Relaxed structures: Ca2Ge

In Ca2Ge, every Ge atom was replaced by Si or Sn. Each began in the structure of Ca2Ge, and the atoms and the lattice relaxed within its symmetry.

Ca2Si (P63/mmc), unstable to distortion according to a learned potential, relaxed in PBEsol (VASP):
{"group": "P6_3/mmc", "cell": {"a": 5.044, "c": 6.856}, "sites": [["Ca", "2a", 0, 0, 0], ["Ca", "2d", "1/3", "2/3", 0.75], ["Si", "2c", "1/3", "2/3", 0.25]]}

Ca2Sn (P63/mmc), unstable to distortion according to a learned potential, relaxed in PBEsol (VASP):
{"group": "P6_3/mmc", "cell": {"a": 5.339, "c": 7.061}, "sites": [["Ca", "2a", 0, 0, 0], ["Ca", "2d", "1/3", "2/3", 0.75], ["Sn", "2c", "1/3", "2/3", 0.25]]}

Ca2Sn (P63/mmc), held on the lattice of Ca2Ge, relaxed in PBEsol (VASP):
{"group": "P6_3/mmc", "cell": {"a": 5.066, "c": 6.919}, "sites": [["Ca", "2a", 0, 0, 0], ["Ca", "2d", "1/3", "2/3", 0.75], ["Sn", "2c", "1/3", "2/3", 0.25]]}
